Relaxed structures: WMo2Pt

In WMo2Pt, every Mo atom was replaced by Ti or Ta. Each began in the structure of WMo2Pt, and the atoms and the lattice relaxed within its symmetry.

WMo2Pt (P4/mmm), relaxed in PBEsol (VASP):
{"group": "P4/mmm", "cell": {"a": 3.915, "c": 3.971}, "sites": [["Mo", "2e", 0, 0.5, 0.5], ["Pt", "1a", 0, 0, 0], ["W", "1c", 0.5, 0.5, 0]]}

WMo2Pt (P4/mmm), relaxed in LDA (Quantum ESPRESSO):
{"group": "P4/mmm", "cell": {"a": 3.895, "c": 3.938}, "sites": [["Mo", "2e", 0, 0.5, 0.5], ["Pt", "1a", 0, 0, 0], ["W", "1c", 0.5, 0.5, 0]]}

WMo2Pt (P4/mmm), relaxed in r2SCAN (VASP):
{"group": "P4/mmm", "cell": {"a": 3.935, "c": 3.988}, "sites": [["Mo", "2e", 0, 0.5, 0.5], ["Pt", "1a", 0, 0, 0], ["W", "1c", 0.5, 0.5, 0]]}

WMo2Pt (P4/mmm), relaxed in rev-vdW-DF2 (CP2K):
{"group": "P4/mmm", "cell": {"a": 3.939, "c": 4.01}, "sites": [["Mo", "2e", 0, 0.5, 0.5], ["Pt", "1a", 0, 0, 0], ["W", "1c", 0.5, 0.5, 0]]}

WTi2Pt (P4/mmm), relaxed in LDA (Quantum ESPRESSO):
{"group": "P4/mmm", "cell": {"a": 4.323, "c": 3.172}, "sites": [["Pt", "1a", 0, 0, 0], ["Ti", "2e", 0, 0.5, 0.5], ["W", "1c", 0.5, 0.5, 0]]}

WTi2Pt (P4/mmm), relaxed in r2SCAN (VASP):
{"group": "P4/mmm", "cell": {"a": 4.395, "c": 3.207}, "sites": [["Pt", "1a", 0, 0, 0], ["Ti", "2e", 0, 0.5, 0.5], ["W", "1c", 0.5, 0.5, 0]]}

WTi2Pt (P4/mmm), relaxed in rev-vdW-DF2 (CP2K):
{"group": "P4/mmm", "cell": {"a": 4.39, "c": 3.218}, "sites": [["Pt", "1a", 0, 0, 0], ["Ti", "2e", 0, 0.5, 0.5], ["W", "1c", 0.5, 0.5, 0]]}

WTa2Pt (P4/mmm), unstable to distortion according to a learned potential, relaxed in LDA (Quantum ESPRESSO):
{"group": "P4/mmm", "cell": {"a": 4.367, "c": 3.374}, "sites": [["Pt", "1a", 0, 0, 0], ["Ta", "2e", 0, 0.5, 0.5], ["W", "1c", 0.5, 0.5, 0]]}

WTa2Pt (P4/mmm), unstable to distortion according to a learned potential, relaxed in r2SCAN (VASP):
{"group": "P4/mmm", "cell": {"a": 4.433, "c": 3.396}, "sites": [["Pt", "1a", 0, 0, 0], ["Ta", "2e", 0, 0.5, 0.5], ["W", "1c", 0.5, 0.5, 0]]}

WTa2Pt (P4/mmm), unstable to distortion according to a learned potential, relaxed in rev-vdW-DF2 (CP2K):
{"group": "P4/mmm", "cell": {"a": 4.427, "c": 3.406}, "sites": [["Pt", "1a", 0, 0, 0], ["Ta", "2e", 0, 0.5, 0.5], ["W", "1c", 0.5, 0.5, 0]]}

WTa2Pt (P4/mmm), held on the lattice of WMo2Pt, relaxed in PBEsol (VASP):
{"group": "P4/mmm", "cell": {"a": 3.915, "c": 3.971}, "sites": [["Pt", "1a", 0, 0, 0], ["Ta", "2e", 0, 0.5, 0.5], ["W", "1c", 0.5, 0.5, 0]]}

WTa2Pt (P4/mmm), held on the lattice of WMo2Pt, relaxed in LDA (Quantum ESPRESSO):
{"group": "P4/mmm", "cell": {"a": 3.895, "c": 3.938}, "sites": [["Pt", "1a", 0, 0, 0], ["Ta", "2e", 0, 0.5, 0.5], ["W", "1c", 0.5, 0.5, 0]]}

WTa2Pt (P4/mmm), held on the lattice of WMo2Pt, relaxed in r2SCAN (VASP):
{"group": "P4/mmm", "cell": {"a": 3.935, "c": 3.988}, "sites": [["Pt", "1a", 0, 0, 0], ["Ta", "2e", 0, 0.5, 0.5], ["W", "1c", 0.5, 0.5, 0]]}

WTa2Pt (P4/mmm), held on the lattice of WMo2Pt, relaxed in rev-vdW-DF2 (CP2K):
{"group": "P4/mmm", "cell": {"a": 3.939, "c": 4.01}, "sites": [["Pt", "1a", 0, 0, 0], ["Ta", "2e", 0, 0.5, 0.5], ["W", "1c", 0.5, 0.5, 0]]}
